Crystal record: ReFePd (P3m1)

ReFePd was built from MnFeNi (P3m1; itself made from Fe2Ni by substitution) by replacing Mn by Re, then replacing Ni by Pd.

Method
Structure relaxed by PBEsol in our DFT code. Relaxed separately: the hybrid HSE06 (our DFT code), the machine-learned potential PET-OMat-S and r2SCAN (our DFT code).

Computing times, on virtual CPUs of a shared AMD EPYC server
Method | k-points | One run
PBEsol (our DFT code) | 15×15×6 | 28 s on 1 CPU
r2SCAN+SOC (VASP) | 15×15×6 | not given
r2SCAN (our DFT code) | 15×15×6 | 18 s on 1 CPU
HLE17 (VASP) | 15×15×6 | not given
HSE06 (our DFT code) | 12×12×5 | 60 s on 2 CPUs
PET-OMat-S | n/a | under 1 s on 1 CPU
PBEsol+DMFT (w2dynamics) | 26×26×10 | not given
One run is the wall time to compute the 3-atom cell from scratch, at fixed geometry with those k-points, plus any analysis of its bands, orbitals and charges, which differs between methods. DMFT's k-points and times are for primitive cells, which can have fewer atoms, and one run covers its bands and all the iterations of its loop.

The properties listed below are for a state without spin. A further run found that under PBEsol a magnetic state lies lower, so the missing moment comes from the set-up and isn't that functional's prediction. Bulk ReFePd was computed without spin, since parallel spins gain little or nothing in it. At its relaxed geometry under PBEsol, an antiparallel start keeps its moments and ends about 35 meV per magnetic atom lower, so the moment, gap and stability given are not the ground state's. The Fermi velocity is from interpolated bands, which at times puts it 10 to 20% too low. HSE06 tends to make a metal's bands too wide and its moments too large, so a GGA is often nearer to measurement. The density of states is a broadened average over interpolated bands, and can be 20% or more from the value at the Fermi level itself.

Structure
{"space_group": "P3m1 (No. 156)", "abc_angstrom": [2.661, 2.661, 6.442], "angles": [90, 90, 120], "sites": [["Re", "1b", 0.3333, 0.6667, 0.6466], ["Fe", "1c", 0.6667, 0.3333, 0.3445], ["Pd", "1a", 0, 0, 0.0089]]}

Stability
At 0 K, PBEsol finds no imaginary vibration at the zone centre. In PBEsol it is unstable against its elements, as long as it has no moment.

Properties
Property | PBEsol | HSE06 | PET-OMat-S | r2SCAN
Formation energy (eV/atom) | 0.118 | 0.760 | 0.130 | 0.366
Volume per atom (Å³) | 13.17 | 13.19 | 13.55 | 13.34
Bulk modulus (GPa) | 284 | 275 | 187 | 273
Density of states at E_F (states/eV per atom) | 0.97 | 0.63 | n/a | 0.92
Shear modulus (GPa) | 130 | 109 | 108 | 121
Debye temperature from elasticity (K) | 420 | 386 | 382 | 407
Highest phonon at Γ (cm⁻¹) | 308 | 314 | 270 | 304
Mean Fermi velocity (10⁵ m/s) | 3.8 | 5.4 | n/a | 3.9

It has no band gap in PBEsol. It has none in HSE06 either. Dynamical mean-field theory (PBEsol+DMFT in w2dynamics; U = 6.6 eV and J = 0.82 eV on Fe d; U = 5.1 eV and J = 0.7 eV on Pd d) describes the paramagnet at 600 K. Such results depend on U and J. The paramagnet is a Fermi liquid. It has a mass enhancement of 1.7 and unscreened d moments of up to 0.8 μB.